Relaxed structures: CuBS2

One point defect at a time was put into CuBS2: Cu vacancy; B-on-Cu antisite. The perfect cell has 32 atoms. Its lattice was held, and the atoms relaxed.

A neutral Cu vacancy in CuBS2 (I-42d), 32-atom cell, relaxed in r2SCAN (VASP):
{"group": "I-4", "cell": {"a": 7.054, "c": 18.068}, "sites": [["B", "4e", 0, 0, 0.2469], ["B", "4f", 0, 0.5, 0.0005], ["B", "8g", 0.2459, 0.7511, 0.873], ["Cu", "2a", 0, 0, 0], ["Cu", "2b", 0, 0, 0.5], ["Cu", "2c", 0, 0.5, 0.25], ["Cu", "8g", 0.2447, 0.2514, 0.8725], ["S", "8g", 0.0251, 0.2757, 0.0635], ["S", "8g", 0.0266, 0.7774, 0.3124], ["S", "8g", 0.0266, 0.2772, 0.5628], ["S", "8g", 0.0297, 0.7691, 0.8088]]}

A neutral Cu vacancy in CuBS2 (I-42d), 32-atom cell, relaxed in PBEsol (Quantum ESPRESSO):
{"group": "I-4", "cell": {"a": 6.983, "c": 18.027}, "sites": [["B", "4e", 0, 0, 0.2471], ["B", "4f", 0, 0.5, 0.0008], ["B", "8g", 0.2459, 0.7509, 0.873], ["Cu", "2a", 0, 0, 0], ["Cu", "2b", 0, 0, 0.5], ["Cu", "2c", 0, 0.5, 0.25], ["Cu", "8g", 0.2441, 0.2513, 0.8724], ["S", "8g", 0.0241, 0.2745, 0.0637], ["S", "8g", 0.0253, 0.7767, 0.3125], ["S", "8g", 0.0256, 0.2763, 0.5628], ["S", "8g", 0.0291, 0.7664, 0.8081]]}

A neutral B-on-Cu antisite in CuBS2 (I-42d), 32-atom cell, spin-polarized, relaxed in r2SCAN (VASP):
{"group": "I-4", "cell": {"a": 7.054, "c": 18.068}, "sites": [["B", "2d", 0, 0.5, 0.75], ["B", "4e", 0, 0, 0.2523], ["B", "4f", 0, 0.5, 0.0033], ["B", "8g", 0.2384, 0.2544, 0.6274], ["Cu", "2a", 0, 0, 0], ["Cu", "2b", 0, 0, 0.5], ["Cu", "2c", 0, 0.5, 0.25], ["Cu", "8g", 0.245, 0.249, 0.8731], ["S", "8g", 0.0228, 0.2785, 0.561], ["S", "8g", 0.0234, 0.7536, 0.8038], ["S", "8g", 0.0274, 0.7779, 0.3131], ["S", "8g", 0.03, 0.2705, 0.0664]]}

A neutral B-on-Cu antisite in CuBS2 (I-42d), 32-atom cell, spin-polarized, relaxed in PBEsol (Quantum ESPRESSO):
{"group": "I-4", "cell": {"a": 6.983, "c": 18.027}, "sites": [["B", "2d", 0, 0.5, 0.75], ["B", "4e", 0, 0, 0.2524], ["B", "4f", 0, 0.5, 0.0034], ["B", "8g", 0.2387, 0.2545, 0.6273], ["Cu", "2a", 0, 0, 0], ["Cu", "2b", 0, 0, 0.5], ["Cu", "2c", 0, 0.5, 0.25], ["Cu", "8g", 0.2451, 0.249, 0.8731], ["S", "8g", 0.0218, 0.2777, 0.5611], ["S", "8g", 0.0227, 0.7536, 0.8042], ["S", "8g", 0.0264, 0.7765, 0.3131], ["S", "8g", 0.0292, 0.2699, 0.0663]]}
